Crystal record: Ga3Al2AsSb4 (Cm)

The starting structure is that of GaSb (F-43m), with 2/5 of the Ga replaced by Al and 1/5 of the Sb replaced by As in one ordered arrangement.

Structure relaxed by PBEsol in the program GPAW. Relaxed separately: the machine-learned potential PET-OMAD-S.

Computing times, on virtual CPUs of a shared server
Method | k-points | One run
PBEsol (GPAW) | 6×6×6 | 8.1 min on 8 CPUs
PET-OMAD-S | n/a | under 1 s on 1 CPU
One run is the wall time to compute the 10-atom cell from scratch, at fixed geometry with those k-points, plus any analysis of its bands, orbitals and charges, which differs between methods.

Monoclinic, Cm (No. 8), with a = 14.159 Å, b = 4.282 Å, c = 10.454 Å, β = 119.6°
Al 2a (0.2026, 0, 0.8037), 2a (0.3973, 0, 0.5842)
Ga 2a (0.0031, 0, 0.9989), 2a (0.5890, 0, 0.3976), 2a (0.8083, 0, 0.2153)
As 2a (0.3989, 0, 0.3489)
Sb 2a (0.9975, 0, 0.7426), 2a (0.1964, 0, 0.5456), 2a (0.6027, 0, 0.1538), 2a (0.8043, 0, 0.9595)

At 0 K, PET-OMAD-S finds no imaginary vibration in a supercell of 80 atoms.

Band gap (eV): PBEsol gives 0.47
Formation energy (eV/atom): PBEsol gives −0.157, PET-OMAD-S gives −0.152
Volume per atom (Å³): PBEsol gives 27.57, PET-OMAD-S gives 27.50
Bulk modulus (GPa): PET-OMAD-S gives 52
Harmonic-mean hole mass (m_e): PBEsol gives 0.09

In PBEsol the gap is direct; the valence edge is mainly Sb p.